Relaxed structures: Hf2ZrTaO8

Biaxial strain was applied to Hf2ZrTaO8 in the (001) plane. Positive strain is tensile. Indices refer to the conventional cell of the ordered crystal (Pmm2). On the tetragonal axes of the simpler crystal in which Ta and Hf aren't told apart, (001) is of the type {001}. The atoms and the rest of the lattice relaxed, so that the only stress is the imposed one.

Hf2ZrTaO8 (Pmm2), -1% biaxial strain in the (001) plane, relaxed in PBE (VASP):
{"group": "Pmm2", "cell": {"a": 3.557, "b": 3.561, "c": 10.429}, "sites": [["Hf", "1a", 0, 0, 0.9985], ["Hf", "1d", 0.5, 0.5, 0.2493], ["O", "1b", 0, 0.5, 0.097], ["O", "1b", 0, 0.5, 0.348], ["O", "1b", 0, 0.5, 0.604], ["O", "1b", 0, 0.5, 0.8461], ["O", "1c", 0.5, 0, 0.1499], ["O", "1c", 0.5, 0, 0.4007], ["O", "1c", 0.5, 0, 0.6562], ["O", "1c", 0.5, 0, 0.8983], ["Ta", "1d", 0.5, 0.5, 0.7504], ["Zr", "1a", 0, 0, 0.5015]]}

Hf2ZrTaO8 (Pmm2), -0.5% biaxial strain in the (001) plane, relaxed in PBE (VASP):
{"group": "Pmm2", "cell": {"a": 3.575, "b": 3.579, "c": 10.402}, "sites": [["Hf", "1a", 0, 0, 0.9985], ["Hf", "1d", 0.5, 0.5, 0.2493], ["O", "1b", 0, 0.5, 0.0966], ["O", "1b", 0, 0.5, 0.3478], ["O", "1b", 0, 0.5, 0.6037], ["O", "1b", 0, 0.5, 0.8458], ["O", "1c", 0.5, 0, 0.1502], ["O", "1c", 0.5, 0, 0.4011], ["O", "1c", 0.5, 0, 0.6564], ["O", "1c", 0.5, 0, 0.8985], ["Ta", "1d", 0.5, 0.5, 0.7504], ["Zr", "1a", 0, 0, 0.5016]]}

Hf2ZrTaO8 (Pmm2), +0.5% biaxial strain in the (001) plane, relaxed in PBE (VASP):
{"group": "Pmm2", "cell": {"a": 3.611, "b": 3.614, "c": 10.353}, "sites": [["Hf", "1a", 0, 0, 0.9984], ["Hf", "1d", 0.5, 0.5, 0.2493], ["O", "1b", 0, 0.5, 0.0959], ["O", "1b", 0, 0.5, 0.3472], ["O", "1b", 0, 0.5, 0.6031], ["O", "1b", 0, 0.5, 0.8449], ["O", "1c", 0.5, 0, 0.1509], ["O", "1c", 0.5, 0, 0.4019], ["O", "1c", 0.5, 0, 0.6571], ["O", "1c", 0.5, 0, 0.8991], ["Ta", "1d", 0.5, 0.5, 0.7503], ["Zr", "1a", 0, 0, 0.5017]]}

Hf2ZrTaO8 (Pmm2), +1% biaxial strain in the (001) plane, relaxed in PBE (VASP):
{"group": "Pmm2", "cell": {"a": 3.629, "b": 3.632, "c": 10.332}, "sites": [["Hf", "1a", 0, 0, 0.9983], ["Hf", "1d", 0.5, 0.5, 0.2494], ["O", "1b", 0, 0.5, 0.0955], ["O", "1b", 0, 0.5, 0.3468], ["O", "1b", 0, 0.5, 0.6027], ["O", "1b", 0, 0.5, 0.8445], ["O", "1c", 0.5, 0, 0.1513], ["O", "1c", 0.5, 0, 0.4024], ["O", "1c", 0.5, 0, 0.6575], ["O", "1c", 0.5, 0, 0.8995], ["Ta", "1d", 0.5, 0.5, 0.7503], ["Zr", "1a", 0, 0, 0.5018]]}

Hf2ZrTaO8 (Pmm2), +1% biaxial strain in the (001) plane, other dimensions held, relaxed in PBE (VASP):
{"group": "Pmm2", "cell": {"a": 3.629, "b": 3.632, "c": 10.377}, "sites": [["Hf", "1a", 0, 0, 0.9984], ["Hf", "1d", 0.5, 0.5, 0.2493], ["O", "1b", 0, 0.5, 0.0948], ["O", "1b", 0, 0.5, 0.3461], ["O", "1b", 0, 0.5, 0.602], ["O", "1b", 0, 0.5, 0.8438], ["O", "1c", 0.5, 0, 0.152], ["O", "1c", 0.5, 0, 0.4031], ["O", "1c", 0.5, 0, 0.6582], ["O", "1c", 0.5, 0, 0.9002], ["Ta", "1d", 0.5, 0.5, 0.7503], ["Zr", "1a", 0, 0, 0.5018]]}
